Relaxed structures: HfZr2Ti3N6

Biaxial strain was applied to HfZr2Ti3N6 in the (11-20) plane. Positive strain is tensile. The atoms and the rest of the lattice relaxed, so that the only stress is the imposed one.

HfZr2Ti3N6 (P3m1), -0.5% biaxial strain in the (11-20) plane, relaxed in PBE (VASP):
{"group": "Cm", "cell": {"a": 5.401, "b": 3.145, "c": 15.187, "beta": 90.0}, "sites": [["Hf", "2a", 0.1662, 0.5, 0.5912], ["N", "2a", 0.0005, 0, 0.9905], ["N", "2a", 0.1666, 0.5, 0.8342], ["N", "2a", 0.1672, 0.5, 0.3241], ["N", "2a", 0.3326, 0, 0.6761], ["N", "2a", 0.3332, 0, 0.1683], ["N", "2a", 0.4998, 0.5, 0.5062], ["Ti", "2a", 0.0002, 0, 0.2473], ["Ti", "2a", 0.3335, 0, 0.9112], ["Ti", "2a", 0.4998, 0.5, 0.7581], ["Zr", "2a", 0.1669, 0.5, 0.0796], ["Zr", "2a", 0.3335, 0, 0.4131]]}

HfZr2Ti3N6 (P3m1), +0.5% biaxial strain in the (11-20) plane, relaxed in PBE (VASP):
{"group": "Cm", "cell": {"a": 5.455, "b": 3.124, "c": 15.34, "beta": 90.0}, "sites": [["Hf", "2a", 0.3328, 0, 0.4089], ["N", "2a", 0.0006, 0, 0.0095], ["N", "2a", 0.1659, 0.5, 0.3241], ["N", "2a", 0.1666, 0.5, 0.8317], ["N", "2a", 0.3332, 0, 0.1659], ["N", "2a", 0.3338, 0, 0.6758], ["N", "2a", 0.4998, 0.5, 0.4936], ["Ti", "2a", 0.0002, 0, 0.7527], ["Ti", "2a", 0.1668, 0.5, 0.0886], ["Ti", "2a", 0.4998, 0.5, 0.242], ["Zr", "2a", 0.1668, 0.5, 0.5868], ["Zr", "2a", 0.3336, 0, 0.9204]]}

HfZr2Ti3N6 (P3m1), +1% biaxial strain in the (11-20) plane, relaxed in PBE (VASP):
{"group": "Cm", "cell": {"a": 5.483, "b": 3.113, "c": 15.416, "beta": 90.0}, "sites": [["Hf", "2a", 0.3323, 0, 0.409], ["N", "2a", 0.0012, 0, 0.0094], ["N", "2a", 0.1652, 0.5, 0.3242], ["N", "2a", 0.1665, 0.5, 0.8317], ["N", "2a", 0.3331, 0, 0.1659], ["N", "2a", 0.3344, 0, 0.6758], ["N", "2a", 0.4996, 0.5, 0.4936], ["Ti", "2a", 0.0004, 0, 0.7527], ["Ti", "2a", 0.167, 0.5, 0.0886], ["Ti", "2a", 0.4996, 0.5, 0.242], ["Zr", "2a", 0.167, 0.5, 0.5867], ["Zr", "2a", 0.3338, 0, 0.9204]]}

HfZr2Ti3N6 (P3m1), +1% biaxial strain in the (11-20) plane, other dimensions held, relaxed in PBE (VASP):
{"group": "Cm", "cell": {"a": 5.483, "b": 3.134, "c": 15.416, "beta": 90.0}, "sites": [["Hf", "2a", 0.3327, 0, 0.409], ["N", "2a", 0.0007, 0, 0.0092], ["N", "2a", 0.1658, 0.5, 0.3245], ["N", "2a", 0.1666, 0.5, 0.8318], ["N", "2a", 0.3332, 0, 0.1659], ["N", "2a", 0.334, 0, 0.6757], ["N", "2a", 0.4998, 0.5, 0.4935], ["Ti", "2a", 0.0002, 0, 0.7526], ["Ti", "2a", 0.1668, 0.5, 0.0887], ["Ti", "2a", 0.4998, 0.5, 0.2419], ["Zr", "2a", 0.1668, 0.5, 0.5868], ["Zr", "2a", 0.3336, 0, 0.9203]]}
